Relaxed structures: Hf3S4Se2

Sheets with different numbers of layers were taken from layered Hf3S4Se2, stacked as in the bulk. Each sheet stands free in vacuum, and its atoms and in-plane lattice relaxed.

Hf3S4Se2 (C2/m), relaxed in PBE+D3(BJ) (VASP):
{"group": "C2/m", "cell": {"a": 13.307, "b": 3.639, "c": 8.697, "beta": 105.46}, "sites": [["Hf", "2b", 0, 0.5, 0], ["Hf", "4i", 0.1686, 0, 0.3332], ["S", "4i", 0.1382, 0, 0.0338], ["S", "4i", 0.1966, 0, 0.6359], ["Se", "4i", 0.0182, 0.5, 0.3112]]}

A sheet of Hf3S4Se2 (C2/m), 1 layer, relaxed in PBE+D3(BJ) (VASP):
9
Lattice="3.6514 0 0 -1.8257 9.4652 0 0 0 16.2473" pbc="T T F"
Se 1.826 2.097 6.47
S 0 5.294 6.702
S 1.826 8.39 6.71
Hf 1.826 0 8.124
Hf 0 3.168 8.116
Hf 1.826 6.297 8.131
S 0 1.075 9.538
S 1.826 4.172 9.545
Se 0 7.368 9.777

A sheet of Hf3S4Se2 (C2/m), 2 layers, relaxed in PBE+D3(BJ) (VASP):
18
Lattice="3.6443 0 0 -1.8222 9.4485 0 0 0 22.1573" pbc="T T F"
Se 1.822 2.098 6.46
S 0 5.275 6.675
S 1.822 8.387 6.688
Hf 1.822 0.007 8.112
Hf 0 3.163 8.112
Hf 1.822 6.288 8.096
S 0 1.074 9.537
S 1.822 4.174 9.532
Se 0 7.354 9.739
Se 0 5.155 12.418
S 1.822 1.986 12.62
S 1.822 8.335 12.625
Hf 0 3.053 14.046
Hf 0 9.346 14.045
Hf 1.822 6.22 14.061
S 1.822 4.121 15.469
S 0 7.233 15.483
Se 0 0.962 15.697
